Relaxed structures from a DFT study of P on F's site in MgF2 (P42/mnm)

They can include metastable forms and reference structures, such as a clean host or a free molecule. Learned potentials proposed many of the starting structures, and made any amorphous part.

A periodic cell (F51Mg26P, net moment 2 μB), relaxed in HSE06:
78
Lattice="9.2388 0 -3.0447 0 4.6194 -9.1341 4.6194 9.2388 0" pbc="T T T"
Mg 6.908 6.904 -10.659
F 8.32 10.133 -10.653
F 8.116 5.353 -10.613
F 10.235 8.429 -10.602
Mg 11.444 11.45 -10.599
F 10.113 12.929 -10.636
Mg 9.229 4.614 -9.157
F 10.671 6.054 -9.162
F 7.857 7.81 -9.159
Mg 4.622 4.671 -9.129
P 1.25 5.931 -9.136
F 5.988 6.075 -9.115
F 3.386 7.973 -9.14
Mg 9.212 9.231 -9.116
Mg 4.713 9.332 -9.13
F 10.597 10.623 -9.062
F 6.082 10.664 -9.136
F 12.421 12.411 -9.12
F 7.825 12.526 -9.134
F 5.536 3.734 -7.616
F 8.308 5.513 -7.634
F 3.807 5.63 -7.567
Mg 6.937 6.94 -7.612
Mg 11.54 6.925 -7.609
F 10.133 8.323 -7.608
F 5.572 8.379 -7.585
F 3.71 10.136 -7.575
F 8.311 10.152 -7.612
F 12.983 10.181 -7.576
Mg 6.949 11.585 -7.61
Mg 11.549 11.555 -7.591
F 5.38 12.768 -7.573
Mg 2.553 7.175 -7.526
F 10.597 5.996 -6.151
F 7.858 3.187 -6.063
F 3.226 3.266 -6.112
Mg 4.657 4.639 -6.086
Mg 9.211 4.605 -6.121
F 6.052 6.042 -6.08
F 7.859 7.84 -6.099
Mg 9.238 9.247 -6.095
F 6.079 10.644 -6.087
F 10.591 10.67 -6.104
F 3.298 7.923 -5.959
Mg 4.686 9.302 -6.044
Mg 2.321 2.322 -4.59
Mg 6.914 2.278 -4.574
F 0.905 3.708 -4.592
F 5.586 3.741 -4.583
F 10.239 3.807 -4.63
F 8.326 5.507 -4.576
F 3.752 5.57 -4.584
Mg 11.449 6.824 -4.614
Mg 6.967 6.95 -4.571
F 10.12 8.3 -4.581
F 12.744 9.971 -4.617
F 8.34 10.157 -4.573
F 5.583 8.366 -4.538
F 3.312 3.301 -3.184
F 5.998 1.409 -3.058
Mg 4.695 4.688 -3.079
F 6.088 6.027 -3.064
Mg 9.254 9.233 -3.055
F 1.451 1.45 -3.027
F 7.874 3.157 -3.048
Mg 9.23 4.567 -3.05
F 10.553 5.963 -3.041
F 12.262 7.611 -3.04
F 3.184 7.794 -3.045
F 7.846 7.867 -3.032
Mg 13.525 8.904 -3.048
Mg 4.626 9.235 -3.023
F 3.809 1.003 -1.564
Mg 2.556 2.551 -1.62
F 3.716 5.517 -1.554
F 5.39 8.146 -1.562
F 5.576 3.755 -1.549
Mg 6.957 6.951 -1.53

A periodic cell (F51Mg26P, charge -1, net moment 1 μB), relaxed in HSE06:
78
Lattice="9.2388 0 -3.0447 0 4.6194 -9.1341 4.6194 9.2388 0" pbc="T T T"
Mg 6.935 6.897 -10.664
F 8.331 10.118 -10.671
F 8.019 5.279 -10.586
F 10.322 8.554 -10.551
Mg 11.48 11.464 -10.595
F 10.145 12.941 -10.638
Mg 9.272 4.647 -9.209
P 1.115 6.098 -9.157
F 7.904 7.796 -9.161
Mg 4.611 4.685 -9.135
F 5.975 6.108 -9.111
F 3.432 7.912 -9.142
Mg 4.708 9.294 -9.127
Mg 9.236 9.258 -9.119
F 6.096 10.634 -9.147
F 12.482 12.384 -9.107
F 7.857 12.486 -9.143
F 10.672 6.058 -9.035
F 10.582 10.692 -9.048
F 8.301 5.499 -7.652
F 5.583 3.763 -7.625
F 3.82 5.592 -7.553
Mg 6.954 6.94 -7.618
F 5.624 8.395 -7.579
F 10.189 8.379 -7.605
F 3.724 10.125 -7.573
F 8.312 10.135 -7.611
F 12.965 10.137 -7.577
Mg 6.952 11.572 -7.627
Mg 11.582 11.567 -7.591
F 5.394 12.731 -7.582
Mg 2.475 7.084 -7.527
F 10.586 6.073 -6.16
F 3.261 3.248 -6.137
F 7.907 3.178 -6.062
Mg 4.679 4.639 -6.09
Mg 9.242 4.636 -6.149
F 6.071 6.045 -6.082
F 7.9 7.826 -6.103
Mg 9.271 9.251 -6.096
F 6.09 10.635 -6.099
F 10.584 10.714 -6.118
F 3.335 7.875 -5.994
Mg 4.693 9.281 -6.043
F 10.328 3.933 -4.705
F 12.649 9.896 -4.66
Mg 2.352 2.34 -4.625
Mg 6.949 2.274 -4.575
F 0.939 3.735 -4.619
F 5.607 3.735 -4.596
F 3.771 5.54 -4.57
F 8.339 5.497 -4.58
Mg 11.489 6.828 -4.613
Mg 6.988 6.937 -4.574
Mg 2.353 6.95 -4.553
F 10.158 8.314 -4.582
F 8.365 10.15 -4.593
F 5.596 8.344 -4.54
F 1.454 1.436 -3.177
F 3.34 3.255 -3.172
F 5.995 1.436 -3.066
F 7.865 3.189 -3.052
Mg 9.317 4.519 -3.063
Mg 4.709 4.651 -3.069
F 6.1 6.007 -3.077
Mg 13.586 8.927 -3.059
Mg 9.276 9.233 -3.061
F 10.558 6.009 -3.042
F 12.326 7.598 -3.041
F 3.249 7.769 -3.046
F 7.872 7.852 -3.044
Mg 4.676 9.261 -2.987
F 3.823 0.966 -1.589
Mg 2.476 2.459 -1.637
F 3.732 5.499 -1.555
F 5.415 8.104 -1.571
F 5.618 3.759 -1.545
Mg 6.973 6.928 -1.542

A periodic cell (F51Mg26P, charge -2), relaxed in HSE06:
78
Lattice="9.2388 0 -3.0447 0 4.6194 -9.1341 4.6194 9.2388 0" pbc="T T T"
Mg 7.093 6.918 -10.708
F 8.358 10.148 -10.622
Mg 11.485 11.469 -10.598
F 10.136 12.953 -10.638
F 7.915 5.123 -10.468
F 10.526 8.753 -10.385
Mg 9.241 4.598 -9.176
Mg 4.612 4.683 -9.136
F 10.629 6.033 -9.067
F 5.963 6.116 -9.109
F 3.357 7.804 -9.11
F 7.945 7.808 -9.125
Mg 4.645 9.229 -9.125
Mg 9.264 9.306 -9.085
F 6.043 10.63 -9.141
F 12.555 12.288 -9.066
F 7.861 12.451 -9.125
F 10.524 10.825 -8.999
F 5.591 3.814 -7.616
F 3.66 5.515 -7.605
F 8.282 5.476 -7.64
Mg 6.945 6.935 -7.631
Mg 2.258 7.018 -7.608
F 5.62 8.392 -7.581
F 10.248 8.424 -7.596
F 3.72 10.112 -7.584
F 8.294 10.118 -7.569
F 12.914 10.066 -7.598
Mg 6.926 11.545 -7.623
F 5.484 12.864 -7.623
Mg 11.572 11.574 -7.544
F 10.525 6.202 -6.214
F 3.23 3.207 -6.133
F 7.957 3.186 -6.072
Mg 4.616 4.637 -6.105
Mg 9.28 4.674 -6.142
F 6.021 6.059 -6.09
F 3.361 7.75 -6.071
F 7.903 7.813 -6.108
Mg 4.649 9.235 -6.067
Mg 9.308 9.242 -6.07
F 6.027 10.648 -6.085
F 10.591 10.731 -6.084
F 10.561 4.151 -4.84
F 12.543 9.724 -4.771
F 5.535 3.675 -4.686
Mg 2.352 2.315 -4.588
F 0.967 3.744 -4.608
F 8.368 5.52 -4.603
Mg 11.512 6.8 -4.611
Mg 2.371 6.929 -4.597
Mg 6.986 6.913 -4.574
F 5.601 8.338 -4.566
F 8.339 10.11 -4.584
Mg 7.124 2.289 -4.494
F 3.718 5.451 -4.549
F 10.162 8.304 -4.548
F 1.403 1.4 -3.154
P 9.701 2.004 -3.077
F 3.359 3.126 -3.105
Mg 4.768 4.521 -3.057
F 6.04 6.037 -3.066
F 3.334 7.655 -3.085
Mg 13.648 9.044 -3.061
F 6.032 1.424 -3.045
F 7.382 3.645 -3.042
Mg 9.313 4.463 -3.044
F 10.551 6.038 -3.032
F 12.422 7.601 -3.041
F 7.869 7.835 -3.045
Mg 4.641 9.202 -3.019
Mg 9.268 9.256 -3.036
Mg 2.291 2.407 -1.552
F 3.753 5.466 -1.558
F 3.681 0.898 -1.54
Mg 6.966 6.911 -1.532
F 5.516 8.239 -1.524
F 5.544 3.67 -1.436

A periodic cell (F51Mg26P, charge +4), relaxed in DD-RSH-CAM:
78
Lattice="9.2388 0 -3.0447 0 4.6194 -9.1341 4.6194 9.2388 0" pbc="T T T"
F 10.342 13.174 -10.802
F 8.193 5.507 -10.697
F 10.254 8.267 -10.707
Mg 7.041 7.179 -10.618
F 8.466 10.016 -10.617
Mg 11.609 11.377 -10.634
P 1.702 4.524 -9.154
Mg 4.935 4.86 -9.183
F 10.644 6.013 -9.248
F 3.212 7.724 -9.15
F 12.485 12.483 -9.222
F 7.582 12.806 -9.182
Mg 9.114 4.765 -9.063
F 6.117 6.271 -9.146
F 7.995 7.863 -9.095
Mg 9.449 9.134 -9.108
Mg 4.641 9.193 -9.131
F 6.168 10.664 -9.128
F 10.659 10.665 -9.143
F 5.681 13.007 -7.969
F 5.526 3.777 -7.725
F 3.673 5.511 -7.731
F 12.913 10.185 -7.658
F 8.312 5.595 -7.565
Mg 7.026 7.057 -7.554
F 5.632 8.442 -7.598
F 3.733 10.019 -7.61
F 8.503 10.034 -7.622
Mg 11.56 11.602 -7.65
Mg 2.486 7.067 -7.469
F 10.284 8.301 -7.547
Mg 7.024 11.094 -7.448
F 3.163 3.149 -6.237
F 7.866 3.257 -6.154
F 5.986 6.107 -6.152
Mg 4.61 4.624 -6.149
Mg 9.223 4.661 -6.087
F 10.639 6.023 -6.067
F 10.673 10.713 -6.097
F 3.306 7.808 -5.97
F 7.932 7.867 -5.998
Mg 4.64 9.205 -6.035
Mg 9.392 9.23 -6.048
F 5.954 10.634 -6.014
Mg 6.931 2.503 -4.657
Mg 2.26 2.357 -4.593
F 10.185 3.709 -4.586
F 0.885 3.778 -4.614
F 5.516 3.772 -4.644
F 3.665 5.465 -4.635
Mg 11.581 6.757 -4.569
Mg 6.891 6.938 -4.613
F 8.311 10.127 -4.597
F 8.328 5.529 -4.531
Mg 2.352 6.872 -4.512
F 5.531 8.395 -4.472
F 12.795 10.117 -4.54
F 10.375 8.5 -4.335
F 3.28 3.196 -3.164
F 7.887 3.24 -3.087
Mg 4.598 4.617 -3.131
Mg 9.314 4.589 -3.079
F 5.94 6.011 -3.148
Mg 9.005 9.243 -3.057
Mg 4.463 9.361 -3.104
F 6.035 1.517 -3.027
F 10.642 5.995 -3.029
F 12.507 7.607 -3.027
Mg 11.878 9.326 -3.049
F 1.399 1.404 -2.938
F 3.283 7.79 -2.943
F 7.771 7.751 -2.904
Mg 2.417 2.503 -1.666
Mg 6.978 6.451 -1.694
F 3.675 0.905 -1.474
F 5.62 3.857 -1.55
F 3.718 5.4 -1.524
F 5.644 8.375 -1.182

A periodic cell (F51Mg26P, charge +3, net moment 1 μB), relaxed in DD-RSH-CAM:
78
Lattice="9.2388 0 -3.0447 0 4.6194 -9.1341 4.6194 9.2388 0" pbc="T T T"
Mg 6.818 6.96 -10.67
F 8.309 10.076 -10.662
Mg 11.416 11.403 -10.663
F 10.147 12.92 -10.684
F 8.159 5.411 -10.596
F 10.078 8.128 -10.623
F 10.407 6.159 -9.351
Mg 4.642 4.431 -9.171
F 3.452 7.793 -9.198
F 7.853 7.786 -9.176
Mg 4.617 9.427 -9.225
F 12.365 12.252 -9.153
Mg 9.03 4.36 -9.126
F 10.554 10.549 -9.128
F 5.993 10.733 -9.137
F 7.866 12.351 -9.143
F 5.794 6.176 -8.968
Mg 9.082 9.325 -9.025
P 1.38 6.658 -7.786
F 8.312 5.428 -7.67
F 10.148 8.32 -7.652
F 5.577 3.652 -7.622
F 0.867 3.805 -7.631
F 3.701 5.249 -7.63
Mg 7.128 6.924 -7.62
Mg 4.321 6.986 -7.638
F 5.542 8.418 -7.636
F 3.654 10.073 -7.625
Mg 11.508 11.454 -7.567
Mg 6.912 11.577 -7.608
F 8.244 10.108 -7.525
F 12.916 10.111 -7.542
F 5.786 6.192 -6.323
F 10.642 6.027 -6.172
F 3.225 3.161 -6.096
F 7.865 3.156 -6.088
Mg 4.651 4.45 -6.076
Mg 9.269 4.558 -6.131
F 3.406 7.776 -6.11
F 7.846 7.805 -6.095
F 5.958 10.741 -6.109
Mg 9.243 9.227 -6.044
Mg 4.612 9.399 -6.022
F 10.614 10.627 -6.045
F 3.709 5.54 -4.658
F 8.229 5.522 -4.721
Mg 2.321 2.293 -4.594
Mg 6.929 2.29 -4.555
F 0.904 3.712 -4.63
F 5.608 3.769 -4.567
Mg 11.45 6.87 -4.59
Mg 6.895 7.022 -4.575
F 10.121 8.307 -4.552
F 5.548 8.434 -4.555
F 8.296 10.105 -4.554
F 8.345 0.907 -4.471
F 10.177 3.69 -4.493
Mg 2.455 7.056 -4.481
F 3.293 3.272 -3.17
Mg 9.024 4.73 -3.19
Mg 4.646 4.694 -3.104
F 10.53 5.925 -3.061
F 6.008 6.099 -3.08
F 5.974 1.426 -3.027
F 1.445 1.486 -2.996
F 7.855 3.185 -3.016
F 12.347 7.648 -3.027
F 7.84 7.814 -3.036
F 3.255 7.863 -2.956
Mg 13.59 9.033 -3.033
Mg 9.217 9.231 -3.048
Mg 4.666 9.298 -2.978
Mg 2.517 2.459 -1.668
F 3.651 5.52 -1.595
F 3.683 0.883 -1.463
F 5.545 3.817 -1.549
Mg 6.908 6.961 -1.538
F 5.538 8.418 -1.423

A periodic cell (F51Mg26P, charge +2), relaxed in DD-RSH-CAM:
78
Lattice="9.2388 0 -3.0447 0 4.6194 -9.1341 4.6194 9.2388 0" pbc="T T T"
F 8.316 5.479 -10.694
F 10.144 8.269 -10.703
F 10.215 12.864 -10.665
Mg 6.982 6.881 -10.65
F 8.295 10.145 -10.582
Mg 11.543 11.47 -10.611
Mg 9.246 4.585 -9.174
F 10.656 6.035 -9.165
F 5.964 6.078 -9.156
F 7.813 7.836 -9.165
Mg 4.728 4.504 -9.118
Mg 9.226 9.222 -9.093
F 10.633 10.599 -9.106
F 6.045 10.732 -9.149
F 12.458 12.426 -9.115
F 7.863 12.477 -9.14
Mg 4.7 9.425 -8.996
F 3.447 7.933 -8.854
F 0.912 3.77 -7.692
F 8.294 5.535 -7.697
F 3.7 5.552 -7.671
F 5.568 3.728 -7.589
Mg 11.454 6.866 -7.572
Mg 6.922 6.981 -7.616
F 10.103 8.295 -7.592
F 8.305 10.137 -7.602
Mg 11.536 11.515 -7.599
Mg 6.96 11.594 -7.628
F 5.618 8.452 -7.541
F 12.937 10.125 -7.55
F 3.753 10.182 -7.505
Mg 2.468 7.067 -7.415
Mg 9.076 4.653 -6.183
F 7.804 3.184 -6.078
F 3.251 3.277 -6.15
Mg 4.644 4.673 -6.126
F 10.578 5.89 -6.058
F 6.022 6.077 -6.099
F 7.846 7.818 -6.075
Mg 9.203 9.24 -6.084
F 6.055 10.732 -6.053
F 10.561 10.661 -6.093
Mg 4.687 9.297 -6.003
F 3.261 7.885 -5.924
Mg 2.413 2.422 -4.653
Mg 6.823 2.306 -4.575
F 5.543 3.798 -4.587
F 8.32 5.483 -4.566
F 3.692 5.554 -4.62
Mg 6.938 6.962 -4.57
F 10.138 8.276 -4.6
F 12.68 9.969 -4.605
F 9.872 3.451 -4.491
F 0.905 3.714 -4.546
Mg 11.46 6.801 -4.545
F 5.549 8.389 -4.476
F 8.3 10.136 -4.51
F 3.364 3.265 -3.182
Mg 4.649 4.783 -3.136
F 12.403 7.685 -3.052
Mg 9.322 9.114 -3.079
Mg 13.668 9.13 -3.089
F 5.953 1.433 -3.008
F 7.759 3.216 -3.026
Mg 9.086 4.674 -2.951
F 10.603 5.902 -3.029
F 6.053 6.068 -3.021
F 3.141 7.651 -3.011
F 7.875 7.798 -3.042
Mg 4.393 9.064 -3.038
F 1.074 1.484 -2.768
F 3.908 0.748 -1.53
Mg 3.722 2.587 -1.45
F 5.366 3.613 -1.502
F 3.699 5.421 -1.494
Mg 6.953 6.996 -1.515
F 5.472 8.354 -1.539
P 1.347 1.973 -1.23

A periodic cell (F51Mg26P, charge +1, net moment 1 μB), relaxed in DD-RSH-CAM:
78
Lattice="9.2388 0 -3.0447 0 4.6194 -9.1341 4.6194 9.2388 0" pbc="T T T"
F 10.189 8.236 -10.669
F 10.194 12.965 -10.657
F 8.384 10.032 -10.643
Mg 11.526 11.46 -10.612
Mg 6.885 7.076 -10.519
F 8.135 5.584 -10.388
P 1.129 5.246 -9.393
Mg 9.28 4.597 -9.087
Mg 4.666 4.665 -9.125
F 5.969 6.133 -9.07
F 10.699 6.075 -9.134
F 3.24 7.831 -9.113
F 7.841 7.883 -9.054
Mg 9.29 9.191 -9.092
Mg 4.65 9.282 -9.103
F 10.629 10.613 -9.121
F 6.061 10.682 -9.146
F 7.913 12.445 -9.129
F 12.423 12.44 -9.141
F 12.95 10.186 -7.66
F 5.553 3.778 -7.615
F 8.354 5.539 -7.577
F 3.764 5.564 -7.578
F 10.188 8.345 -7.559
F 5.547 8.361 -7.595
F 3.726 10.122 -7.592
F 8.354 10.122 -7.616
Mg 6.982 11.54 -7.561
Mg 11.531 11.585 -7.636
Mg 6.954 6.938 -7.548
Mg 2.497 7.024 -7.489
F 0.989 3.558 -7.287
F 3.325 3.191 -6.054
F 7.826 3.258 -6.119
Mg 4.64 4.647 -6.077
Mg 9.246 4.625 -6.08
F 10.644 6.024 -6.084
Mg 4.696 9.275 -6.074
Mg 9.241 9.271 -6.074
F 10.549 10.759 -6.129
F 6.043 6.052 -6.039
F 7.864 7.839 -6.03
F 3.289 7.888 -5.994
F 6.137 10.573 -6.036
F 12.657 10.13 -4.834
Mg 6.857 2.446 -4.666
Mg 2.35 2.341 -4.582
F 10.187 3.705 -4.567
F 3.737 5.566 -4.56
Mg 11.497 6.848 -4.568
F 10.19 8.348 -4.553
F 0.937 3.731 -4.51
F 5.549 3.81 -4.513
F 8.328 5.477 -4.524
Mg 2.333 6.941 -4.526
Mg 6.949 6.934 -4.53
F 5.553 8.362 -4.517
F 8.398 10.155 -4.512
F 1.425 1.453 -3.081
F 3.289 3.274 -3.093
Mg 4.575 9.323 -3.139
Mg 7.957 0.322 -3.002
F 6.233 1.277 -3.026
F 7.857 3.113 -3.036
Mg 9.272 4.549 -3.043
Mg 4.62 4.726 -3.031
F 10.62 5.96 -3.018
F 6.032 6.105 -2.959
F 12.322 7.74 -3.037
F 3.287 7.796 -2.985
F 7.896 7.783 -3.002
Mg 9.237 9.189 -3.043
F 3.849 0.966 -1.581
Mg 2.462 2.414 -1.609
F 5.522 3.78 -1.527
F 3.7 5.517 -1.483
Mg 7.094 6.838 -1.475
F 5.873 8.665 -1.463

A periodic cell (F51Mg26P, net moment 2 μB), relaxed in DD-RSH-CAM:
78
Lattice="9.2388 0 -3.0447 0 4.6194 -9.1341 4.6194 9.2388 0" pbc="T T T"
Mg 6.909 6.903 -10.658
F 8.322 10.129 -10.651
F 8.13 5.355 -10.606
F 10.224 8.433 -10.6
Mg 11.443 11.449 -10.596
F 10.108 12.933 -10.638
Mg 9.223 4.607 -9.152
F 7.844 7.81 -9.155
Mg 4.628 4.668 -9.13
P 1.27 5.919 -9.136
F 6 6.074 -9.115
F 10.682 6.065 -9.147
F 3.381 7.981 -9.14
Mg 9.212 9.23 -9.116
Mg 4.714 9.33 -9.133
F 10.598 10.627 -9.067
F 6.077 10.675 -9.137
F 12.407 12.403 -9.116
F 7.818 12.516 -9.135
F 5.526 3.737 -7.615
F 8.317 5.508 -7.629
F 3.822 5.631 -7.566
Mg 6.937 6.939 -7.61
Mg 11.538 6.923 -7.605
F 10.126 8.332 -7.606
F 5.566 8.385 -7.587
F 3.718 10.134 -7.574
F 8.314 10.146 -7.613
F 12.987 10.17 -7.577
Mg 11.543 11.55 -7.591
Mg 6.944 11.581 -7.609
F 5.371 12.769 -7.564
Mg 2.562 7.186 -7.516
F 7.846 3.184 -6.067
F 3.219 3.259 -6.114
Mg 4.656 4.642 -6.087
Mg 9.212 4.603 -6.116
F 6.061 6.047 -6.079
F 10.601 5.998 -6.145
F 7.85 7.838 -6.097
Mg 9.237 9.247 -6.095
F 6.082 10.649 -6.083
F 10.602 10.669 -6.105
F 3.298 7.923 -5.958
Mg 4.689 9.304 -6.045
Mg 2.325 2.327 -4.593
Mg 6.914 2.276 -4.576
F 0.898 3.716 -4.591
F 5.576 3.741 -4.586
F 10.229 3.81 -4.629
F 8.333 5.505 -4.574
F 3.76 5.563 -4.584
Mg 11.447 6.822 -4.615
Mg 6.965 6.95 -4.572
F 10.112 8.303 -4.579
F 12.759 9.974 -4.623
F 8.352 10.155 -4.575
F 5.572 8.369 -4.539
F 3.312 3.305 -3.184
F 6.017 1.406 -3.059
Mg 4.699 4.689 -3.083
F 6.094 6.03 -3.067
Mg 9.253 9.236 -3.055
F 1.466 1.461 -3.041
F 7.866 3.156 -3.048
Mg 9.226 4.575 -3.048
F 10.561 5.961 -3.04
F 12.247 7.605 -3.04
F 3.17 7.786 -3.045
F 7.84 7.862 -3.033
Mg 13.513 8.892 -3.048
Mg 4.619 9.229 -3.027
F 3.825 1.004 -1.569
Mg 2.564 2.562 -1.631
F 5.568 3.756 -1.551
F 3.726 5.516 -1.557
F 5.383 8.148 -1.572
Mg 6.951 6.948 -1.533

A periodic cell (F51Mg26P, charge -2), relaxed in DD-RSH-CAM:
78
Lattice="9.2388 0 -3.0447 0 4.6194 -9.1341 4.6194 9.2388 0" pbc="T T T"
Mg 7.029 6.909 -10.686
F 8.358 10.138 -10.621
Mg 11.483 11.467 -10.601
F 10.121 12.94 -10.635
F 7.938 5.184 -10.439
F 10.48 8.723 -10.36
Mg 9.242 4.614 -9.177
Mg 4.606 4.681 -9.132
F 5.963 6.112 -9.091
F 7.895 7.824 -9.123
F 3.38 7.853 -9.106
Mg 4.66 9.245 -9.126
Mg 9.251 9.307 -9.079
F 6.058 10.632 -9.137
F 12.506 12.322 -9.073
F 7.84 12.453 -9.129
F 10.663 6.03 -9.037
F 10.555 10.793 -9.009
F 5.561 3.792 -7.614
F 3.718 5.532 -7.585
F 8.303 5.5 -7.632
Mg 6.942 6.939 -7.623
Mg 2.305 7.042 -7.584
F 5.604 8.388 -7.576
F 10.199 8.412 -7.585
F 3.738 10.125 -7.579
F 8.306 10.135 -7.574
F 12.948 10.087 -7.606
Mg 6.923 11.554 -7.621
Mg 11.569 11.571 -7.557
F 5.442 12.824 -7.605
F 10.557 6.177 -6.195
F 3.215 3.217 -6.132
F 7.912 3.197 -6.079
Mg 4.627 4.633 -6.099
Mg 9.272 4.673 -6.148
F 6.047 6.049 -6.089
F 7.881 7.819 -6.097
Mg 4.659 9.24 -6.064
Mg 9.292 9.248 -6.071
F 6.053 10.638 -6.092
F 10.598 10.72 -6.102
F 3.337 7.786 -6.044
F 10.525 4.116 -4.876
F 12.571 9.765 -4.795
F 5.52 3.696 -4.662
Mg 2.347 2.317 -4.601
F 0.936 3.735 -4.619
F 3.746 5.482 -4.558
F 8.374 5.506 -4.599
Mg 11.506 6.813 -4.603
Mg 2.36 6.937 -4.58
Mg 6.987 6.903 -4.571
F 5.582 8.322 -4.566
F 10.14 8.302 -4.556
F 8.363 10.12 -4.585
Mg 7.082 2.274 -4.515
F 1.441 1.387 -3.189
P 9.812 1.95 -3.073
F 3.343 3.155 -3.131
Mg 4.738 4.556 -3.063
F 6.068 6.016 -3.068
F 3.291 7.685 -3.08
Mg 13.654 9.016 -3.068
F 6.044 1.395 -3.05
F 7.417 3.544 -3.037
Mg 9.329 4.424 -3.043
F 10.587 5.995 -3.034
F 12.377 7.638 -3.038
F 7.856 7.828 -3.045
Mg 4.649 9.21 -3.024
Mg 9.268 9.242 -3.04
F 3.743 0.913 -1.554
Mg 2.337 2.428 -1.578
F 3.755 5.489 -1.552
F 5.525 3.702 -1.464
Mg 6.966 6.903 -1.535
F 5.478 8.189 -1.549

A periodic cell (F51Mg26P, charge -1, net moment 1 μB), relaxed in HSE06:
78
Lattice="9.2388 0 -3.0447 0 4.6194 -9.1341 4.6194 9.2388 0" pbc="T T T"
Mg 6.932 6.899 -10.665
F 8.339 10.133 -10.672
F 8.047 5.307 -10.594
F 10.275 8.504 -10.567
Mg 11.48 11.471 -10.597
F 10.13 12.929 -10.634
Mg 9.273 4.647 -9.209
P 1.263 5.954 -9.16
F 7.882 7.813 -9.157
Mg 4.601 4.697 -9.133
F 5.992 6.092 -9.113
F 3.402 7.962 -9.144
Mg 4.711 9.303 -9.127
Mg 9.23 9.252 -9.121
F 6.107 10.624 -9.146
F 10.604 10.658 -9.061
F 12.453 12.408 -9.106
F 7.851 12.494 -9.143
F 10.677 6.053 -9.025
F 5.563 3.743 -7.625
F 8.314 5.513 -7.649
Mg 6.951 6.938 -7.618
F 5.603 8.38 -7.578
F 10.168 8.362 -7.604
F 3.735 10.147 -7.572
F 8.323 10.152 -7.615
F 12.978 10.156 -7.578
Mg 6.948 11.576 -7.628
Mg 11.574 11.563 -7.595
F 5.356 12.685 -7.563
F 3.871 5.631 -7.533
Mg 2.473 7.082 -7.529
F 7.885 3.195 -6.07
F 3.249 3.265 -6.138
Mg 4.688 4.638 -6.085
Mg 9.239 4.631 -6.148
F 6.094 6.03 -6.075
F 10.609 6.042 -6.148
F 7.885 7.841 -6.102
Mg 9.264 9.255 -6.1
F 6.108 10.617 -6.096
F 10.595 10.699 -6.117
F 3.308 7.899 -5.995
Mg 4.689 9.285 -6.042
F 10.284 3.886 -4.69
F 12.678 9.925 -4.656
Mg 2.354 2.343 -4.627
Mg 6.952 2.277 -4.578
F 0.928 3.725 -4.62
F 5.598 3.725 -4.587
F 8.353 5.513 -4.579
F 3.785 5.56 -4.571
Mg 11.489 6.836 -4.61
Mg 6.989 6.942 -4.57
F 10.141 8.303 -4.586
F 8.379 10.165 -4.592
Mg 2.348 6.953 -4.548
F 5.583 8.335 -4.542
F 1.461 1.433 -3.187
F 3.318 3.281 -3.17
F 6.018 1.421 -3.074
F 7.875 3.181 -3.052
Mg 9.302 4.529 -3.062
Mg 4.706 4.66 -3.068
F 6.117 5.992 -3.08
Mg 13.584 8.937 -3.057
Mg 9.284 9.234 -3.062
F 10.579 5.984 -3.042
F 12.296 7.638 -3.041
F 3.218 7.795 -3.045
F 7.861 7.869 -3.04
Mg 4.681 9.263 -2.986
F 3.872 1.004 -1.605
Mg 2.476 2.459 -1.634
F 3.744 5.522 -1.555
F 5.376 8.056 -1.59
F 5.604 3.75 -1.548
Mg 6.968 6.933 -1.541

A periodic cell (F51Mg26P, charge +2), relaxed in HSE06:
78
Lattice="9.2388 0 -3.0447 0 4.6194 -9.1341 4.6194 9.2388 0" pbc="T T T"
F 10.174 8.225 -10.688
F 8.33 9.999 -10.654
F 10.253 13.006 -10.724
Mg 6.907 7.08 -10.566
Mg 11.475 11.407 -10.646
F 8.208 5.569 -10.543
P 5.563 13.504 -9.437
F 1.609 5.804 -9.207
F 10.654 6.003 -9.173
F 12.497 12.444 -9.241
Mg 4.714 4.637 -9.145
Mg 9.184 4.685 -9.082
F 5.997 6.108 -9.121
F 3.225 7.804 -9.141
F 7.877 7.833 -9.076
Mg 9.306 9.15 -9.129
Mg 4.622 9.251 -9.135
F 10.595 10.624 -9.127
F 6.03 10.69 -9.115
F 8.112 12.3 -9.102
F 1.2 3.807 -7.836
F 12.917 10.197 -7.744
Mg 11.536 11.591 -7.676
F 5.608 3.793 -7.613
F 3.709 5.511 -7.647
F 8.311 5.542 -7.584
Mg 6.944 6.948 -7.557
F 10.226 8.32 -7.579
F 5.568 8.359 -7.637
F 8.374 10.002 -7.607
F 3.669 10.078 -7.628
Mg 7.133 11.417 -7.605
Mg 2.43 6.974 -7.543
F 7.827 3.262 -6.175
F 3.258 3.209 -6.116
Mg 9.226 4.608 -6.096
Mg 4.613 4.657 -6.111
F 10.612 5.995 -6.119
F 5.986 6.075 -6.063
Mg 4.665 9.25 -6.14
Mg 9.289 9.218 -6.071
F 6.023 10.689 -6.148
F 10.56 10.739 -6.144
F 3.272 7.842 -6.04
F 7.892 7.816 -6.022
F 12.739 10.232 -4.83
Mg 6.854 2.493 -4.698
Mg 2.312 2.309 -4.603
F 10.152 3.636 -4.587
F 0.899 3.703 -4.603
F 5.523 3.818 -4.553
F 3.7 5.548 -4.581
Mg 11.461 6.78 -4.585
Mg 2.327 6.917 -4.554
F 5.539 8.393 -4.557
F 8.341 10.14 -4.561
F 8.282 5.466 -4.544
Mg 6.912 6.929 -4.54
F 10.259 8.383 -4.517
Mg 4.487 9.345 -3.215
F 6.138 1.324 -3.072
F 7.84 3.116 -3.073
F 3.249 3.232 -3.122
Mg 9.225 4.521 -3.063
Mg 4.602 4.702 -3.053
Mg 9.172 9.222 -3.053
Mg 12.383 9.468 -3.113
F 1.405 1.342 -2.991
F 10.544 5.94 -3.047
F 12.356 7.605 -3.048
F 3.292 7.8 -2.964
F 7.849 7.813 -3.004
F 5.972 6.142 -2.95
Mg 2.429 2.388 -1.61
F 3.766 0.925 -1.535
F 5.518 3.767 -1.549
F 3.653 5.464 -1.513
Mg 7.092 6.857 -1.469
